Relaxed structures: Cr2Hf2WC5

In Cr2Hf2WC5, one W atom in 4 was replaced by V or Mo. All runs used one cell of 40 atoms, in which the atoms and the lattice relaxed.

Cr2Hf2WC5 (R-3m), spin-polarized, relaxed in r2SCAN:
{"group": "R-3m", "cell": {"a": 3.147, "c": 37.346}, "sites": [["C", "3a", 0, 0, 0], ["C", "6c", 0, 0, 0.1986], ["C", "6c", 0, 0, 0.4064], ["Cr", "6c", 0, 0, 0.1028], ["Hf", "6c", 0, 0, 0.2966], ["W", "3b", 0, 0, 0.5]]}

Cr2Hf2WC5 (R-3m), spin-polarized, relaxed in PBEsol:
{"group": "R-3m", "cell": {"a": 3.118, "c": 36.624}, "sites": [["C", "3a", 0, 0, 0], ["C", "6c", 0, 0, 0.1997], ["C", "6c", 0, 0, 0.4076], ["Cr", "6c", 0, 0, 0.1041], ["Hf", "6c", 0, 0, 0.2961], ["W", "3b", 0, 0, 0.5]]}

V substituting for W in Cr2Hf2WC5 (R-3m), 1 in 4, spin-polarized, relaxed in r2SCAN:
{"group": "R-3m", "cell": {"a": 6.281, "c": 37.209}, "sites": [["C", "3b", 0, 0, 0.5], ["C", "6c", 0, 0, 0.0933], ["C", "6c", 0, 0, 0.3011], ["C", "9d", 0, 0.5, 0.5], ["C", "18h", 0.001, 0.5005, 0.0933], ["C", "18h", 0.0026, 0.5013, 0.6982], ["Cr", "6c", 0, 0, 0.3973], ["Cr", "18h", 0.0029, 0.5014, 0.6036], ["Hf", "6c", 0, 0, 0.2038], ["Hf", "18h", 0.0002, 0.5001, 0.7965], ["V", "3a", 0, 0, 0], ["W", "9e", 0, 0.5, 0]]}

V substituting for W in Cr2Hf2WC5 (R-3m), 1 in 4, spin-polarized, relaxed in PBEsol:
{"group": "R-3m", "cell": {"a": 6.182, "c": 36.712}, "sites": [["C", "3b", 0, 0, 0.5], ["C", "6c", 0, 0, 0.094], ["C", "6c", 0, 0, 0.2982], ["C", "9d", 0, 0.5, 0.5], ["C", "18h", 0.0034, 0.5017, 0.6985], ["C", "18h", 0.0045, 0.5022, 0.0915], ["Cr", "6c", 0, 0, 0.3989], ["Cr", "18h", 0.0355, 0.5177, 0.6055], ["Hf", "6c", 0, 0, 0.2062], ["Hf", "18h", 0.0006, 0.5003, 0.7967], ["V", "3a", 0, 0, 0], ["W", "9e", 0, 0.5, 0]]}

Mo substituting for W in Cr2Hf2WC5 (R-3m), 1 in 4, spin-polarized, relaxed in r2SCAN:
{"group": "R-3m", "cell": {"a": 6.295, "c": 37.333}, "sites": [["C", "3a", 0, 0, 0], ["C", "6c", 0, 0, 0.1987], ["C", "6c", 0, 0, 0.4065], ["C", "9e", 0, 0.5, 0], ["C", "18h", 0.0001, 0.5001, 0.5937], ["C", "18h", 0.0027, 0.5014, 0.8013], ["Cr", "6c", 0, 0, 0.1024], ["Cr", "18h", 0.0013, 0.5007, 0.103], ["Hf", "6c", 0, 0, 0.2965], ["Hf", "18h", 0.0001, 0.5001, 0.2966], ["Mo", "3b", 0, 0, 0.5], ["W", "9d", 0, 0.5, 0.5]]}

Mo substituting for W in Cr2Hf2WC5 (R-3m), 1 in 4, spin-polarized, relaxed in PBEsol:
{"group": "R-3m", "cell": {"a": 6.234, "c": 36.631}, "sites": [["C", "3b", 0, 0, 0.5], ["C", "6c", 0, 0, 0.0925], ["C", "6c", 0, 0, 0.2999], ["C", "9d", 0, 0.5, 0.5], ["C", "18h", 0.002, 0.501, 0.0923], ["C", "18h", 0.0027, 0.5014, 0.3003], ["Cr", "6c", 0, 0, 0.3979], ["Cr", "18h", 0.0081, 0.5041, 0.6049], ["Hf", "6c", 0, 0, 0.2046], ["Hf", "18h", 0.0005, 0.5003, 0.7963], ["Mo", "3a", 0, 0, 0], ["W", "9e", 0, 0.5, 0]]}
